WReSnSe6 (Cm)

The starting structure is that of Ta2PdS6 (C2/m), with Ta replaced by equal parts of Re and W and S replaced by Se and Pd replaced by Sn in one ordered arrangement.

Method
PBE+D3(BJ): plane-wave DFT (VASP), gave the structure

Computing times, on virtual CPUs of a shared server
Method | k-points | One run
PBE+D3(BJ) (VASP) | 10×10×10 | 3 min on 8 CPUs
One run is the wall time to compute the 9-atom cell from scratch, at fixed geometry with those k-points, plus any analysis of its bands, orbitals and charges, which differs between methods.

A machine-learned potential finds that this structure, once disturbed, distorts and gains at least 9 meV per atom. The density of states is a broadened average over interpolated bands, and can be 20% or more from the value at the Fermi level itself. The k-mesh alone can make changes of about 3% in the density of states, so its trend here is hardly resolved.

Structure
The crystal is monoclinic, Cm (No. 8), with a = 11.998 Å, b = 3.178 Å, c = 10.525 Å, β = 106.3°. Its sites are Se 2a (0.3501, 0, 0.4558), 2a (0.9823, 0, 0.7206), 2a (0.0179, 0, 0.2728), 2a (0.6545, 0, 0.5454), 2a (0.2438, 0, 0.1563), 2a (0.7548, 0, 0.8510); Sn 2a (0.9983, 0, 0.9942); W 2a (0.3123, 0, 0.6901); Re 2a (0.6862, 0, 0.3137).

Properties
Property | PBE+D3(BJ)
Formation energy (eV/atom) | −0.206
Volume per atom (Å³) | 21.40
Density of states at E_F (states/eV per atom) | 0.34

It has no band gap in PBE+D3(BJ), and the states at the Fermi level are mainly Se p, Re d and W d.